Relaxed structures: Ni3Cu2

Films of Ni3Cu2 with (110) faces were cut to different thicknesses. Each has the bulk's composition, and bare surfaces. Indices refer to the conventional cell of the ordered crystal (I4/mmm). On the cubic axes of the simpler crystal in which Ni and Cu aren't told apart, (110) is of the type {100}. The in-plane lattice was held at the bulk's, and all atoms relaxed.

Ni3Cu2 (I4/mmm), spin-polarized, relaxed in PBEsol (Quantum ESPRESSO):
{"group": "I4/mmm", "cell": {"a": 2.468, "c": 17.569}, "sites": [["Cu", "4e", 0, 0, 0.1004], ["Ni", "2b", 0, 0, 0.5], ["Ni", "4e", 0, 0, 0.2976]]}

The (110) surface of Ni3Cu2 (I4/mmm), 5.2 Å film, spin-polarized, relaxed in PBEsol (Quantum ESPRESSO):
15
Lattice="3.4903 0 0 -1.7451 8.7842 0 0 0 16.4913" pbc="T T F"
Cu 1.745 1.764 6.49
Cu 0 7.02 6.49
Ni 0 0 6.557
Ni 0 3.553 6.566
Ni 1.745 5.231 6.566
Ni 1.745 0 8.246
Cu 0 1.761 8.246
Ni 1.745 3.532 8.246
Ni 0 5.253 8.246
Cu 1.745 7.023 8.246
Ni 0 0 9.935
Ni 0 3.553 9.925
Ni 1.745 5.231 9.925
Cu 1.745 1.764 10.002
Cu 0 7.02 10.002

The (110) surface of Ni3Cu2 (I4/mmm), 7.0 Å film, spin-polarized, relaxed in PBEsol (Quantum ESPRESSO):
20
Lattice="3.4903 0 0 -1.7451 8.7842 0 0 0 18.2369" pbc="T T F"
Cu 1.745 1.772 6.489
Cu 0 7.012 6.489
Ni 0 0 6.559
Ni 0 3.555 6.581
Ni 1.745 5.229 6.581
Ni 1.745 0 8.218
Cu 0 1.754 8.239
Ni 1.745 3.542 8.243
Ni 0 5.242 8.243
Cu 1.745 7.03 8.239
Ni 0 0 10.019
Cu 1.745 1.754 9.998
Ni 0 3.542 9.993
Ni 1.745 5.242 9.993
Cu 0 7.03 9.998
Ni 1.745 0 11.678
Cu 0 1.772 11.748
Ni 1.745 3.555 11.656
Ni 0 5.229 11.656
Cu 1.745 7.012 11.748
